Relaxed structures: Ru3Ni

A uniaxial stress strained Ru3Ni along [001]. Positive strain is tensile. Indices refer to the conventional cell of the ordered crystal (Cmc21). On the hexagonal axes of the simpler crystal in which Ni and Ru aren't told apart, [001] is of the type <10-10>. The atoms and the rest of the lattice relaxed, so that the only stress is the imposed one.

Ru3Ni (Cmc21), -1% uniaxial strain along [001], relaxed in PBE:
{"group": "Cmc2_1", "cell": {"a": 8.51, "b": 5.343, "c": 4.604}, "sites": [["Ni", "4a", 0, 0.3768, 0.1665], ["Ru", "4a", 0, 0.1265, 0.665], ["Ru", "8b", 0.2497, 0.1246, 0.3342]]}

Ru3Ni (Cmc21), -2% uniaxial strain along [001], relaxed in PBE:
{"group": "Cmc2_1", "cell": {"a": 8.53, "b": 5.36, "c": 4.558}, "sites": [["Ni", "4a", 0, 0.3777, 0.1668], ["Ru", "4a", 0, 0.1269, 0.666], ["Ru", "8b", 0.2494, 0.1247, 0.3336]]}

Ru3Ni (Cmc21), -3% uniaxial strain along [001], relaxed in PBE:
{"group": "Cmc2_1", "cell": {"a": 8.55, "b": 5.379, "c": 4.511}, "sites": [["Ni", "4a", 0, 0.3788, 0.1672], ["Ru", "4a", 0, 0.1274, 0.667], ["Ru", "8b", 0.2491, 0.1248, 0.3329]]}

Ru3Ni (Cmc21), -3% uniaxial strain along [001], other dimensions held, relaxed in PBE:
{"group": "Cmc2_1", "cell": {"a": 8.488, "b": 5.329, "c": 4.511}, "sites": [["Ni", "4a", 0, 0.3782, 0.1669], ["Ru", "4a", 0, 0.1274, 0.6663], ["Ru", "8b", 0.2495, 0.1246, 0.3334]]}
